Computed properties of Cs2NiTeO6 (P-3m1)

This crystal was derived from Cs2PdTeO6 (P-3m1) by replacing Pd by Ni.

The geometry is from r2SCAN (VASP, 520 eV cutoff) under symmetry constraints. Values from the hybrid HSE06 (VASP), PBEsol (VASP) and the machine-learned potential PET-OMAD-S follow a separate relaxation.

Computing times, on virtual CPUs of a shared Intel Xeon server
Method | k-points | One run
r2SCAN (VASP) | 5×5×5 | not given
PBEsol (VASP) | 5×5×5 | not given
r2SCAN-L (VASP) | 5×5×5 | not given
HSE06 (VASP) | 3×3×3 | not given
PET-OMAD-S | n/a | under 1 s on 1 CPU
PBEsol+DMFT (w2dynamics) | 6×6×6 | 18 min on 8 CPUs
One run is the wall time to compute the 10-atom cell from scratch, at fixed geometry with those k-points, plus any analysis of its bands, orbitals and charges, which differs between methods. Semilocal runs correct the energies, forces and stresses of HSE06 (VASP) for a coarse k-mesh, and a single run's time leaves them out. DMFT's k-points and times are for primitive cells, which can have fewer atoms, and one run covers its bands and all the iterations of its loop.

The properties listed below are for a state with no moment on Ni. Spin-orbit coupling is left out of the properties listed below, though the crystal holds Te. The HSE06 k-mesh is coarse, which can put its gap about 0.05 eV off.

The crystal is trigonal (P-3m1). Its primitive cell in POSCAR format:
Cs2NiTeO6
1.0
6.4493 0 0
-3.2246 5.5852 0
0 0 5.0835
O Ni Te Cs
6 1 1 2
Direct
0.1292 0.8708 0.7546
0.8708 0.1292 0.2454
0.1292 0.2585 0.7546
0.8708 0.7415 0.2454
0.7415 0.8708 0.7546
0.2585 0.1292 0.2454
0 0 0
0 0 0.5
0.3333 0.6667 0.1982
0.6667 0.3333 0.8018

At 0 K, PBEsol finds no imaginary vibration at the zone centre.

Band gap (eV): r2SCAN gives 1.62, HSE06 gives 3.02, PBEsol gives 1.31
Formation energy (eV/atom): r2SCAN gives −1.389, HSE06 gives −1.221, PBEsol gives −1.291
Volume per atom (Å³): r2SCAN gives 18.31, HSE06 gives 18.61, PBEsol gives 18.08, PET-OMAD-S gives 18.31
Mean static permittivity: PBEsol gives 9.9
Bulk modulus (GPa): r2SCAN gives 39, PBEsol gives 36, PET-OMAD-S gives 33
Mean electronic permittivity: PBEsol gives 4.02

In r2SCAN the gap is indirect; the valence edge is mainly O p; the conduction edge is mainly Ni d and O p. Dynamical mean-field theory (PBEsol+DMFT in w2dynamics; U = 8.9 eV and J = 0.93 eV on Ni d; a static U of 8 eV on O p and 2 eV on Te p) describes the paramagnet at 600 K. Such results depend on U and J, and a gap is typically 0.6 eV off. The paramagnet is an insulator, whose states are 33% Ni d just below the gap and 42% just above. It has a gap of about 2.1 eV and no large unscreened d moment.